Relaxed structures: WTe2

The amount of Se in WTe2 was varied, by putting it in place of one W atom in cells of 54, 24 and 12 atoms. In each cell the atoms and the lattice relaxed.

Se substituting for W in WTe2 (P63/mmc), 5.56% Se, relaxed in r2SCAN+rVV10:
{"group": "Amm2", "cell": {"a": 14.149, "b": 10.693, "c": 18.536}, "sites": [["Se", "2b", 0.5, 0, 0.0575], ["Te", "4c", 0.1261, 0, 0.4449], ["Te", "4c", 0.1266, 0, 0.112], ["Te", "4c", 0.1267, 0, 0.7785], ["Te", "4c", 0.3645, 0, 0.5536], ["Te", "4c", 0.3739, 0, 0.8892], ["Te", "4c", 0.3742, 0, 0.2257], ["Te", "8f", 0.126, 0.1669, 0.612], ["Te", "8f", 0.1265, 0.1665, 0.9451], ["Te", "8f", 0.1269, 0.1666, 0.2785], ["Te", "8f", 0.3688, 0.1869, 0.0552], ["Te", "8f", 0.372, 0.1649, 0.3899], ["Te", "8f", 0.3752, 0.1688, 0.7228], ["W", "2a", 0, 0, 0.2232], ["W", "2a", 0, 0, 0.5562], ["W", "2a", 0, 0, 0.8895], ["W", "2b", 0.5, 0, 0.4477], ["W", "2b", 0.5, 0, 0.7774], ["W", "4d", 0, 0.1663, 0.0562], ["W", "4d", 0, 0.1668, 0.7233], ["W", "4d", 0, 0.167, 0.3893], ["W", "4e", 0.5, 0.1485, 0.6097], ["W", "4e", 0.5, 0.1651, 0.282], ["W", "4e", 0.5, 0.1723, 0.9446]]}

Se substituting for W in WTe2 (P63/mmc), 5.56% Se, relaxed in rVV10:
{"group": "Amm2", "cell": {"a": 14.197, "b": 10.876, "c": 18.841}, "sites": [["Se", "2b", 0.5, 0, 0.057], ["Te", "4c", 0.1278, 0, 0.4448], ["Te", "4c", 0.1287, 0, 0.112], ["Te", "4c", 0.1287, 0, 0.7786], ["Te", "4c", 0.362, 0, 0.5536], ["Te", "4c", 0.3725, 0, 0.8894], ["Te", "4c", 0.3728, 0, 0.2252], ["Te", "8f", 0.1275, 0.1669, 0.6121], ["Te", "8f", 0.1281, 0.1664, 0.945], ["Te", "8f", 0.1286, 0.1665, 0.2784], ["Te", "8f", 0.3668, 0.1878, 0.0553], ["Te", "8f", 0.3703, 0.1647, 0.3898], ["Te", "8f", 0.3734, 0.1687, 0.7229], ["W", "2a", 0, 0, 0.223], ["W", "2a", 0, 0, 0.5561], ["W", "2a", 0, 0, 0.8893], ["W", "2b", 0.5, 0, 0.4479], ["W", "2b", 0.5, 0, 0.7773], ["W", "4d", 0, 0.1659, 0.0562], ["W", "4d", 0, 0.1665, 0.7236], ["W", "4d", 0, 0.1669, 0.3893], ["W", "4e", 0.5, 0.147, 0.6097], ["W", "4e", 0.5, 0.1649, 0.2819], ["W", "4e", 0.5, 0.1732, 0.9447]]}

Se substituting for W in WTe2 (P63/mmc), 12.5% Se, relaxed in r2SCAN+rVV10:
{"group": "Amm2", "cell": {"a": 14.944, "b": 7.143, "c": 12.255}, "sites": [["Se", "2b", 0.5, 0, 0.5895], ["Te", "4c", 0.1185, 0, 0.1687], ["Te", "4c", 0.12, 0, 0.6674], ["Te", "4c", 0.3883, 0, 0.8315], ["Te", "4c", 0.3968, 0, 0.3383], ["Te", "8f", 0.1207, 0.2496, 0.9171], ["Te", "8f", 0.3479, 0.1998, 0.0813], ["W", "2a", 0, 0, 0.3365], ["W", "2a", 0, 0, 0.8348], ["W", "2b", 0.5, 0, 0.1371], ["W", "4d", 0, 0.2493, 0.5836], ["W", "4e", 0.5, 0.2175, 0.9554]]}

Se substituting for W in WTe2 (P63/mmc), 12.5% Se, relaxed in rVV10:
{"group": "Amm2", "cell": {"a": 14.934, "b": 7.249, "c": 12.432}, "sites": [["Se", "2b", 0.5, 0, 0.5896], ["Te", "4c", 0.1205, 0, 0.1696], ["Te", "4c", 0.1224, 0, 0.6682], ["Te", "4c", 0.3834, 0, 0.8312], ["Te", "4c", 0.3947, 0, 0.3372], ["Te", "8f", 0.1233, 0.2497, 0.9177], ["Te", "8f", 0.3456, 0.2035, 0.0811], ["W", "2a", 0, 0, 0.3377], ["W", "2a", 0, 0, 0.8358], ["W", "2b", 0.5, 0, 0.1356], ["W", "4d", 0, 0.249, 0.584], ["W", "4e", 0.5, 0.2165, 0.9535]]}

Se substituting for W in WTe2 (P63/mmc), 25% Se, relaxed in r2SCAN+rVV10:
12
Lattice="3.5644 -0.0363 0.0269 -1.8136 3.0952 0.0032 0.234 0.1715 28.9699" pbc="T T T"
Te 1.305 0.901 1.507
Se 0.331 2.818 3.726
Te 1.209 0.916 5.835
Te 0.299 2.132 9.233
W 2.069 1.079 11.03
Te 0.272 2.112 12.815
Te 2.02 1.056 16.323
W 0.224 2.088 18.106
Te 1.993 1.036 19.906
Te 0.2 2.069 23.4
W 1.97 1.016 25.199
Te 0.173 2.049 26.983

Se substituting for W in WTe2 (P63/mmc), 25% Se, relaxed in rVV10:
12
Lattice="3.6287 -0.037 0.0252 -1.8463 3.1489 0.0076 0.223 0.2063 29.1469" pbc="T T T"
Te 1.26 0.922 1.481
Se 0.274 2.889 3.763
Te 1.147 0.932 5.919
Te 0.305 2.203 9.302
W 2.108 1.131 11.126
Te 0.281 2.179 12.942
Te 2.06 1.102 16.401
W 0.232 2.15 18.216
Te 2.035 1.078 20.043
Te 0.238 2.102 23.493
W 2.04 1.03 25.32
Te 0.212 2.079 27.136
